Hexagonal CaAuAs from first principles

This crystal was built from CaAuAs (P63mc) by relaxing it anew from a structure of space group P-62m.

How was it computed?
PBEsol: plane-wave DFT (VASP), gave the structure
PET-OMAD-S: machine-learned potential, relaxed for itself
mBEEF: meta-GGA DFT (VASP), relaxed for itself

Computing times, on virtual CPUs of a shared Intel Xeon server
Method | k-points | One run
PBEsol (VASP) | 5×5×8 | not given
r2SCAN (GPAW) | 5×5×8 | 3.5 min on 4 CPUs
mBEEF (VASP) | 5×5×8 | not given
HSE06 (VASP) | 6×6×8 | not given
PET-OMAD-S | n/a | under 1 s on 1 CPU
One run is the wall time to compute the 9-atom cell from scratch, at fixed geometry with those k-points, plus any analysis of its bands, orbitals and charges, which differs between methods. HSE06 (VASP) takes its exact exchange from every second k-point along each axis.

mBEEF is a meta-GGA that was fitted to molecules, solids and adsorption together. The density of states is a broadened average over interpolated bands, and can be 20% or more from the value at the Fermi level itself.

Where are the atoms?
The crystal is hexagonal (P-62m). Its primitive cell in fractional coordinates:
a, b, c = 7.087, 7.087, 4.228 Å; α, β, γ = 90°, 90°, 120°
Ca 0.4101 0 0
Ca 0.5899 0.5899 0
Ca 0 0.4101 0
As 0 0 0
As 0.3333 0.6667 0.5
As 0.6667 0.3333 0.5
Au 0.7417 0 0.5
Au 0.2583 0.2583 0.5
Au 0 0.7417 0.5

What does the calculation predict?
Method | Formation energy (eV/atom) | Volume per atom (Å³) | Bulk modulus (GPa) | Density of states at E_F (states/eV per atom)
PBEsol | −0.849 | 20.43 | n/a | 0.09
PET-OMAD-S | −0.844 | 20.44 | 79 | n/a
mBEEF | −0.932 | 20.98 | n/a | 0.11

It has no band gap in PBEsol. It has none in HSE06 either.

What has been measured?
A sample of this composition has been made, with a cell that fits P63/mmc (Malick et al., 2022).

What is known of its stability?
At 0 K, PET-OMAD-S finds no imaginary vibration in a supercell of 18 atoms. In PBEsol another structure, of space group P63mc, lies 37 meV/atom lower.